Computed properties of VBAsO (P4/nmm)

The starting structure is a calculated one from the Open Quantum Materials Database.

How was it computed?
Structure relaxed by r2SCAN in the program VASP. Also run on that structure: PBEsol+SOC (VASP). Relaxed separately: PBEsol (GPAW).

Computing times, on virtual CPUs of a shared Intel Xeon server
Method | k-points | One run
r2SCAN (VASP) | 11×11×4 | not given
r2SCAN (GPAW) | 11×11×4 | 4.9 min on 8 CPUs
PBEsol (GPAW) | 11×11×4 | 2.3 min on 6 CPUs
PBEsol+SOC (VASP) | 11×11×4 | not given
SCAN (VASP) | 11×11×4 | not given
SCAN+rVV10 (VASP) | 11×11×4 | not given
HSEsol (VASP) | 6×6×3 | not given
PBEsol+DMFT (w2dynamics) | 12×12×6 | not given
One run is the wall time to compute the 8-atom cell from scratch, at fixed geometry with those k-points, plus any analysis of its bands, orbitals and charges, which differs between methods. DMFT's k-points and times are for primitive cells, which can have fewer atoms, and one run covers its bands and all the iterations of its loop.

A machine-learned potential finds that this structure, once disturbed, distorts and gains at least 122 meV per atom. The density of states is a broadened average over interpolated bands, and can be 20% or more from the value at the Fermi level itself. Bulk VBAsO was computed with parallel spins. At its relaxed geometry under PBEsol, the lower of two antiparallel starts ends about 35 meV per magnetic atom higher, and no other order was tried.

Where are the atoms?
{"space_group": "P4/nmm (No. 129, origin choice 1)", "abc_angstrom": [3.566, 3.566, 8.706], "angles": [90, 90, 90], "sites": [["B", "2a", 0, 0, 0], ["O", "2b", 0, 0, 0.5], ["V", "2c", 0.5, 0, 0.3975], ["As", "2c", 0, 0.5, 0.1445]]}

What is known of its stability?
At 0 K, the machine-learned potential MACE-MPA-0 finds it unstable, with imaginary vibration at the zone centre (down to 128i cm⁻¹).

What does the calculation predict?
Formation energy (eV/atom): r2SCAN gives −0.579, PBEsol gives −0.334
Spin moment per atom (μB): r2SCAN gives 0.67, PBEsol gives 0.66, PBEsol+SOC gives 0.66
Volume per atom (Å³): r2SCAN gives 13.84, PBEsol gives 13.29
Density of states at E_F (states/eV per atom): r2SCAN gives 0.32, PBEsol gives 0.45, PBEsol+SOC gives 0.45

It has no band gap in r2SCAN, and the states at the Fermi level are mainly V d. The hybrid HSE06 in the program VASP has no result, as it failed a test of convergence. Dynamical mean-field theory (PBEsol+DMFT in w2dynamics; U = 5.8 eV and J = 0.64 eV on V d; a static U of 2 eV on As p and 8 eV on O p) describes the paramagnet at 600 K. Such results depend on U and J, and some true Mott insulators stay metals. The paramagnet is a bad metal, in which d electrons of V scatter too strongly to form quasiparticles, so it has no mass enhancement. It has unscreened d moments of up to 2.6 μB.